Computed properties of Cu4P4As3N5 (P1)

This crystal was modelled from CuPN2 (I-42d) by replacing 37.5% of the N by As in an ordered pattern.

The geometry is from r2SCAN (VASP, 520 eV cutoff). Single-point runs followed with the hybrid HSE06 (VASP). Values from PBEsol (VASP) follow a separate relaxation.

Computing times, on virtual CPUs of a shared Intel Xeon server
Method | k-points | One run
r2SCAN (VASP) | 7×7×6 | 13 min on 16 CPUs
PBEsol (VASP) | 7×7×6 | 3.4 min on 16 CPUs
HSE06 (VASP) | 6×6×6 | 2.7 h on 16 CPUs
One run is the wall time to compute the 16-atom cell from scratch, at fixed geometry with those k-points, plus any analysis of its bands, orbitals and charges, which differs between methods. HSE06 (VASP) takes its exact exchange from every second k-point along each axis.

An atom moved by 1.1 Å as the cell relaxed, so its bonds may not be those that it was built with. The cell's proportions changed by 27% as it relaxed. The formation energy's elemental references include orthorhombic P.

The crystal is triclinic (P1). Its primitive cell in fractional coordinates:
a, b, c = 5.796, 5.248, 7.337 Å; α, β, γ = 87.39°, 80.28°, 94.82°
As 0.8451 0.6341 0.031
As 0.3945 0.0843 0.4754
As 0.3663 0.113 0.0114
N 0.2737 0.5926 0.198
N 0.8295 0.056 0.6892
N 0.9273 0.6705 0.4682
N 0.458 0.6692 0.8085
N 0.939 0.1862 0.3287
P 0.0059 0.4985 0.2859
P 0.539 0.9735 0.7415
P 0.4558 0.5307 0.0191
P 0.9905 0.9815 0.4918
Cu 0.9287 0.4621 0.7195
Cu 0.6693 0.0222 0.1936
Cu 0.9949 0.0719 0.9158
Cu 0.3826 0.4537 0.6225

Property | r2SCAN | HSE06 | PBEsol
Band gap (eV) | 0.44 | 0.95 | 0.20
Formation energy (eV/atom) | 0.001 | n/a | 0.026
Volume per atom (Å³) | 13.68 | n/a | 13.54
Harmonic-mean electron mass (m_e) | 0.337 | n/a | n/a

In r2SCAN the gap is indirect; the valence edge is mainly Cu d and As p.

At 0 K, the machine-learned potential PET-MAD-S 1.6 finds no imaginary vibration in a supercell of 64 atoms.